Relaxed structures: InTe

Films of InTe were cut with (010), (100) or (110) faces. Each has the bulk's composition, and bare surfaces. The in-plane lattice was held at the bulk's, and all atoms relaxed.

InTe (C2/m), relaxed in PBEsol (VASP):
{"group": "C2/m", "cell": {"a": 12.241, "b": 4.436, "c": 4.771, "beta": 109.82}, "sites": [["In", "4i", 0.1113, 0, 0.9699], ["Te", "4i", 0.152, 0.5, 0.6241]]}

The (010) surface of InTe (C2/m), 8.8 Å film, relaxed in PBEsol (VASP):
16
Lattice="11.533 0.0073 0 -0.2585 4.763 0 0 0 19.6326" pbc="T T F"
Te 2.22 2.418 4.897
Te 9.055 2.353 4.897
In 10.125 0.032 6.322
In 1.149 4.738 6.322
In 7.043 2.34 6.926
In 4.231 2.431 6.926
Te 8.111 0.013 8.356
Te 3.164 4.757 8.356
Te 2.215 2.391 11.277
Te 9.06 2.38 11.277
In 10.127 0.053 12.706
In 1.148 4.718 12.706
In 4.23 2.41 13.311
In 7.045 2.36 13.311
Te 8.116 0.04 14.735
Te 3.159 4.731 14.735

The (100) surface of InTe (C2/m), 11.5 Å film, relaxed in PBEsol (VASP):
8
Lattice="4.4362 0 0 0 4.7701 0 0 0 21.9226" pbc="T T F"
Te 2.218 2.209 6.416
In 0 0.208 6.604
In 2.218 2.234 9.428
Te 0 4.429 9.441
In 2.218 1.905 12.495
Te 0 4.48 12.481
In 0 3.931 15.319
Te 2.218 1.93 15.507

The (110) surface of InTe (C2/m), 8.3 Å film, relaxed in PBEsol (VASP):
8
Lattice="4.7701 -0.0025 0 -2.073 6.1718 0 0 0 19.996" pbc="T T F"
Te 0.216 5.359 6.239
In 4.689 0.214 7.654
In 0.12 3.103 8.038
Te 2.516 4.095 9.461
Te 2.252 0.691 10.535
In -0.122 1.686 11.958
In 0.078 4.571 12.342
Te 2.479 5.599 13.758
